Crystal record: Na3LiBr4 (Pm-3m)

Na3LiBr4 was built from NaBr (Fm-3m) by replacing 25% of the Na by Li in an ordered pattern.

How was it computed?
Quantum ESPRESSO relaxed the cell in PBEsol, with GBRV 1.5 ultrasoft PBEsol pseudopotentials, cutoffs of 40 Ry for the orbitals and 320 Ry for the density, and Gaussian smearing of 0.02 eV. That geometry also served for the hybrid r2SCANh (VASP). A copy was also relaxed with the machine-learned potential PET-OMAD-S.

Computing times, on virtual CPUs of a shared server
Method | k-points | One run
PBEsol (Quantum ESPRESSO) | 4×4×4 | 3 min on 1 CPU
SCAN (VASP) | 4×4×4 | not given
r2SCANh (VASP) | 3×3×3 | not given
PET-OMAD-S | n/a | under 1 s on 1 CPU
One run is the wall time to compute the 8-atom cell from scratch, at fixed geometry with those k-points, plus any analysis of its bands, orbitals and charges, which differs between methods.

A machine-learned potential finds that this structure, once disturbed, distorts and gains at least 6 meV per atom. The formation energy's elemental references include the Br2 molecule.

Where are the atoms?
{"space_group": "Pm-3m (No. 221)", "abc_angstrom": [5.828, 5.828, 5.828], "angles": [90, 90, 90], "sites": [["Li", "1a", 0, 0, 0], ["Na", "3c", 0, 0.5, 0.5], ["Br", "1b", 0.5, 0.5, 0.5], ["Br", "3d", 0, 0, 0.5]]}

What is known of its stability?
At 0 K, PBEsol finds it unstable, with imaginary vibration at the zone centre (down to 61i cm⁻¹).

What does the calculation predict?
Property | PBEsol | r2SCANh | PET-OMAD-S
Band gap (eV) | 4.18 | 5.79 | n/a
Formation energy (eV/atom) | −1.660 | n/a | −1.639
Volume per atom (Å³) | 24.75 | n/a | 24.72
Bulk modulus (GPa) | 23 | n/a | 22
Harmonic-mean electron mass (m_e) | 0.316 | n/a | n/a

In PBEsol the gap is direct in this ordered cell; the valence edge is mainly Br p; the conduction edge is mainly Na s and Br s.